Hf2GaSi2 (Immm)

This crystal was modelled from Hf2AlSi2 (Immm) by replacing Al by Ga.

How was it computed?
VASP relaxed the cell in r2SCAN, with PBE PAW potentials (Si, Ga_d, Hf_pv), a 450 eV cutoff, Gaussian smearing of 0.1 eV. A copy was also relaxed with PBEsol (VASP) and the machine-learned potential PET-OMat-S.

Computing times, on virtual CPUs of a shared AMD EPYC server
Method | k-points | One run
r2SCAN (VASP) | 11×11×11 | not given
r2SCAN (GPAW) | 11×11×11 | 2.7 min on 8 CPUs
PBEsol (VASP) | 11×11×11 | not given
SCAN+rVV10 (VASP) | 11×11×11 | not given
PET-OMat-S | n/a | under 1 s on 1 CPU
One run is the wall time to compute the 5-atom cell from scratch, at fixed geometry with those k-points, plus any analysis of its bands, orbitals and charges, which differs between methods.

The density of states is a broadened average over interpolated bands, and can be 20% or more from the value at the Fermi level itself.

Where are the atoms?
The crystal is orthorhombic, Immm (No. 71), with a = 3.757 Å, b = 5.804 Å, c = 7.650 Å. Its sites are Ga 2b (1/2, 0, 0); Si 4g (0, 0.296, 0); Hf 4i (0, 0, 0.284).

What does the calculation predict?
Formation energy (eV/atom): r2SCAN gives −0.602, PBEsol gives −0.657, PET-OMat-S gives −0.572
Volume per atom (Å³): r2SCAN gives 16.68, PBEsol gives 16.49, PET-OMat-S gives 17.17
Bulk modulus (GPa): PET-OMat-S gives 127
Density of states at E_F (states/eV per atom): r2SCAN gives 0.40, PBEsol gives 0.41

It has no band gap in r2SCAN, and the states at the Fermi level are mainly Hf d.

What is known of its stability?
At 0 K, PET-OMat-S finds no imaginary vibration in a supercell of 40 atoms.